Computed properties of Cd6ZnSTe6 (Cm)

The starting structure is that of CdTe (F-43m), with 1/7 of the Cd replaced by Zn and 1/7 of the Te replaced by S in one ordered arrangement.

How was it computed?
Structure relaxed by PBEsol in the program VASP. Also run on that structure: the hybrid HSE06@PBE (GPAW). Relaxed separately: the machine-learned potential PET-OMat-S+D3(BJ).

Computing times, on virtual CPUs of a shared server
Method | k-points | One run
PBEsol (VASP) | 6×6×2 | not given
HSE06@PBE (GPAW) | 3×3×1 | 6.4 min on 4 CPUs
PET-OMat-S+D3(BJ) | n/a | under 1 s on 1 CPU
One run is the wall time to compute the 14-atom cell from scratch, at fixed geometry with those k-points, plus any analysis of its bands, orbitals and charges, which differs between methods.

Spin-orbit coupling is left out of the properties listed below, though the crystal holds Te. The formation energy's elemental references include the S8 molecule.

Where are the atoms?
The crystal is monoclinic, Cm (No. 8), with a = 14.853 Å, b = 4.479 Å, c = 13.427 Å, β = 95.8°. Its sites are S 2a (0.6120, 0, 0.6806); Zn 2a (0.2820, 0, 0.1371); Cd 2a (0.9975, 0, 0.0022), 2a (0.4459, 0, 0.7090), 2a (0.8504, 0, 0.4213), 2a (0.7111, 0, 0.8466), 2a (0.1421, 0, 0.5919), 2a (0.5718, 0, 0.2907); Te 2a (0.0373, 0, 0.4052), 2a (0.4550, 0, 0.1128), 2a (0.8963, 0, 0.8157), 2a (0.3198, 0, 0.5379), 2a (0.7486, 0, 0.2343), 2a (0.1801, 0, 0.9646).

What does the calculation predict?
Band gap (eV): PBEsol gives 0.58, HSE06@PBE gives 1.41
Formation energy (eV/atom): PBEsol gives −0.402, PET-OMat-S+D3(BJ) gives −0.394
Volume per atom (Å³): PBEsol gives 31.74, PET-OMat-S+D3(BJ) gives 32.15
Bulk modulus (GPa): PET-OMat-S+D3(BJ) gives 42

In PBEsol the gap is direct; the valence edge is mainly Te p; the conduction edge is mainly Cd s and Te s.

What is known of its stability?
At 0 K, PET-OMat-S+D3(BJ) finds no imaginary vibration in a supercell of 56 atoms.